Relaxed structures: YCu2AlGa

Hydrostatic pressure was applied to YCu2AlGa. The atoms and the lattice relaxed at each pressure.

YCu2AlGa (I4mm), relaxed in vdW-DF2 (VASP):
{"group": "I4mm", "cell": {"a": 4.293, "c": 10.11}, "sites": [["Al", "2a", 0, 0, 0.3725], ["Cu", "4b", 0, 0.5, 0.2526], ["Ga", "2a", 0, 0, 0.6221], ["Y", "2a", 0, 0, 0.0001]]}

YCu2AlGa (I4mm), relaxed in r2SCAN (VASP):
{"group": "I4mm", "cell": {"a": 4.165, "c": 9.855}, "sites": [["Al", "2a", 0, 0, 0.3724], ["Cu", "4b", 0, 0.5, 0.2501], ["Ga", "2a", 0, 0, 0.6257], ["Y", "2a", 0, 0, 0.0016]]}

YCu2AlGa (I4mm), at 5 GPa, relaxed in PBEsol (VASP):
{"group": "I4mm", "cell": {"a": 4.07, "c": 9.698}, "sites": [["Al", "2a", 0, 0, 0.3741], ["Cu", "4b", 0, 0.5, 0.2499], ["Ga", "2a", 0, 0, 0.6244], ["Y", "2a", 0, 0, 0.0018]]}

YCu2AlGa (I4mm), at 5 GPa, relaxed in vdW-DF2 (VASP):
{"group": "I4mm", "cell": {"a": 4.205, "c": 9.942}, "sites": [["Al", "2a", 0, 0, 0.3734], ["Cu", "4b", 0, 0.5, 0.2523], ["Ga", "2a", 0, 0, 0.6216], ["Y", "2a", 0, 0, 0.0005]]}

YCu2AlGa (I4mm), at 10 GPa, relaxed in PBEsol (VASP):
{"group": "I4mm", "cell": {"a": 4.013, "c": 9.599}, "sites": [["Al", "2a", 0, 0, 0.3747], ["Cu", "4b", 0, 0.5, 0.25], ["Ga", "2a", 0, 0, 0.6236], ["Y", "2a", 0, 0, 0.0018]]}

YCu2AlGa (I4mm), at 10 GPa, relaxed in vdW-DF2 (VASP):
{"group": "I4mm", "cell": {"a": 4.135, "c": 9.811}, "sites": [["Al", "2a", 0, 0, 0.6259], ["Cu", "4b", 0, 0.5, 0.2479], ["Ga", "2a", 0, 0, 0.3789], ["Y", "2a", 0, 0, 0.9993]]}

YCu2AlGa (I4mm), at 10 GPa, relaxed in r2SCAN (VASP):
{"group": "I4mm", "cell": {"a": 4.043, "c": 9.614}, "sites": [["Al", "2a", 0, 0, 0.3737], ["Cu", "4b", 0, 0.5, 0.2502], ["Ga", "2a", 0, 0, 0.6243], ["Y", "2a", 0, 0, 0.0015]]}

YCu2AlGa (I4mm), at 15 GPa, relaxed in PBEsol (VASP):
{"group": "I4mm", "cell": {"a": 3.964, "c": 9.519}, "sites": [["Al", "2a", 0, 0, 0.6247], ["Cu", "4b", 0, 0.5, 0.2499], ["Ga", "2a", 0, 0, 0.3771], ["Y", "2a", 0, 0, 0.9983]]}

YCu2AlGa (I4mm), at 15 GPa, relaxed in vdW-DF2 (VASP):
{"group": "I4mm", "cell": {"a": 4.078, "c": 9.704}, "sites": [["Al", "2a", 0, 0, 0.6254], ["Cu", "4b", 0, 0.5, 0.248], ["Ga", "2a", 0, 0, 0.3793], ["Y", "2a", 0, 0, 0.9992]]}

YCu2AlGa (I4mm), at 15 GPa, relaxed in r2SCAN (VASP):
{"group": "I4mm", "cell": {"a": 3.996, "c": 9.522}, "sites": [["Al", "2a", 0, 0, 0.3742], ["Cu", "4b", 0, 0.5, 0.2503], ["Ga", "2a", 0, 0, 0.6237], ["Y", "2a", 0, 0, 0.0015]]}

YCu2AlGa (I4mm), at 20 GPa, relaxed in PBEsol (VASP):
{"group": "I4mm", "cell": {"a": 3.92, "c": 9.455}, "sites": [["Al", "2a", 0, 0, 0.3758], ["Cu", "4b", 0, 0.5, 0.2501], ["Ga", "2a", 0, 0, 0.6222], ["Y", "2a", 0, 0, 0.0017]]}

YCu2AlGa (I4mm), at 20 GPa, relaxed in vdW-DF2 (VASP):
{"group": "I4mm", "cell": {"a": 4.028, "c": 9.615}, "sites": [["Al", "2a", 0, 0, 0.375], ["Cu", "4b", 0, 0.5, 0.2519], ["Ga", "2a", 0, 0, 0.6202], ["Y", "2a", 0, 0, 0.0009]]}

YCu2AlGa (I4mm), at 20 GPa, relaxed in r2SCAN (VASP):
{"group": "I4mm", "cell": {"a": 3.954, "c": 9.444}, "sites": [["Al", "2a", 0, 0, 0.6253], ["Cu", "4b", 0, 0.5, 0.2497], ["Ga", "2a", 0, 0, 0.3768], ["Y", "2a", 0, 0, 0.9985]]}
